Computed properties of MgNbOsGa (F-43m)

The starting structure is a calculated one from the Open Quantum Materials Database.

How was it computed?
HSE06: hybrid DFT (VASP), gave the structure
r2SCAN: meta-GGA DFT (VASP), relaxed for itself
PET-MAD-S 1.6+D3(BJ): machine-learned potential, relaxed for itself

Computing times, on virtual CPUs of a shared Intel Xeon server
Method | k-points | One run
HSE06 (VASP) | 4×4×4 | not given
r2SCAN (VASP) | 8×8×8 | not given
MN15-L (VASP) | 8×8×8 | not given
LAK (VASP) | 8×8×8 | not given
CAM-B3LYP (VASP) | 4×4×4 | not given
PET-MAD-S 1.6+D3(BJ) | n/a | under 1 s on 1 CPU
PBEsol+DMFT (w2dynamics) | 16×16×16 | 7.3 min on 8 CPUs
One run is the wall time to compute the 4-atom cell from scratch, at fixed geometry with those k-points, plus any analysis of its bands, orbitals and charges, which differs between methods. Semilocal runs correct the energies, forces and stresses of HSE06 (VASP) and CAM-B3LYP (VASP) for a coarse k-mesh, and a single run's time leaves them out. DMFT's k-points and times are for primitive cells, which can have fewer atoms, and one run covers its bands and all the iterations of its loop.

Spin-orbit coupling is left out of the properties listed below, though the crystal holds Os. The HSE06 k-mesh is coarse, which can put its gap about 0.05 eV off.

Where are the atoms?
{"space_group": "F-43m (No. 216)", "abc_angstrom": [6.254, 6.254, 6.254], "angles": [90, 90, 90], "sites": [["Mg", "4a", 0, 0, 0], ["Ga", "4d", 0.25, 0.25, 0.75], ["Nb", "4c", 0.25, 0.25, 0.25], ["Os", "4b", 0, 0, 0.5]]}

What does the calculation predict?
Property | Method and value
Band gap (eV) | HSE06 gives 0.97, r2SCAN gives 0.60
Formation energy (eV/atom) | HSE06 gives −0.338, r2SCAN gives −0.292, PET-MAD-S 1.6+D3(BJ) gives −0.249
Volume per atom (Å³) | HSE06 gives 15.29, r2SCAN gives 15.39, PET-MAD-S 1.6+D3(BJ) gives 15.22
Bulk modulus (GPa) | PET-MAD-S 1.6+D3(BJ) gives 196

In HSE06 the gap is indirect; the valence edge is mainly Os d and Nb d; the conduction edge is mainly Nb d. CAM-B3LYP typically makes a semiconductor's gap 2.5 eV too wide. The hybrid CAM-B3LYP in the program VASP disagrees on the band gap, giving 3.31 eV. Local-orbital LDA in the program SIESTA disagrees on the band gap, giving 0.32 eV. Dynamical mean-field theory (PBEsol+DMFT in w2dynamics; U = 3 eV and J = 0.48 eV on Nb d) describes the paramagnet at 600 K. Such results depend on U and J, and a gap is typically 0.6 eV off. The paramagnet is an insulator, whose states are 34% Nb d just below the gap and 67% just above. It has a gap of about 0.4 eV and no large unscreened d moment.

What is known of its stability?
At 0 K, HSE06 finds no imaginary vibration at the zone centre.